Relaxed structures: MgAgCu

A uniaxial stress strained MgAgCu along [010]. Positive strain is tensile. Indices refer to the conventional cell of the ordered crystal (Imma). The atoms and the rest of the lattice relaxed, so that the only stress is the imposed one.

MgAgCu (Imma), unstable to distortion according to a learned potential, relaxed in PBEsol (GPAW):
{"group": "Imma", "cell": {"a": 4.97, "b": 5.457, "c": 7.219}, "sites": [["Ag", "4a", 0, 0, 0], ["Cu", "4d", 0.25, 0.25, 0.75], ["Mg", "4e", 0, 0.25, 0.3816]]}

MgAgCu (Imma), -2% uniaxial strain along [010], relaxed in PBEsol (GPAW):
{"group": "Imma", "cell": {"a": 4.987, "b": 5.348, "c": 7.303}, "sites": [["Ag", "4a", 0, 0, 0], ["Cu", "4d", 0.25, 0.25, 0.75], ["Mg", "4e", 0, 0.25, 0.3799]]}

MgAgCu (Imma), -1% uniaxial strain along [010], relaxed in PBEsol (GPAW):
{"group": "Imma", "cell": {"a": 4.978, "b": 5.403, "c": 7.261}, "sites": [["Ag", "4a", 0, 0, 0], ["Cu", "4d", 0.25, 0.25, 0.75], ["Mg", "4e", 0, 0.25, 0.3808]]}

MgAgCu (Imma), +1% uniaxial strain along [010], relaxed in PBEsol (GPAW):
{"group": "Imma", "cell": {"a": 4.962, "b": 5.512, "c": 7.177}, "sites": [["Ag", "4a", 0, 0, 0], ["Cu", "4d", 0.25, 0.25, 0.75], ["Mg", "4e", 0, 0.25, 0.3824]]}

MgAgCu (Imma), +2% uniaxial strain along [010], relaxed in PBEsol (GPAW):
{"group": "Imma", "cell": {"a": 4.955, "b": 5.566, "c": 7.137}, "sites": [["Ag", "4a", 0, 0, 0], ["Cu", "4d", 0.25, 0.25, 0.75], ["Mg", "4e", 0, 0.25, 0.3832]]}

MgAgCu (Imma), +2% uniaxial strain along [010], other dimensions held, relaxed in PBEsol (GPAW):
{"group": "Imma", "cell": {"a": 4.97, "b": 5.566, "c": 7.219}, "sites": [["Ag", "4a", 0, 0, 0], ["Cu", "4d", 0.25, 0.25, 0.75], ["Mg", "4e", 0, 0.25, 0.3831]]}
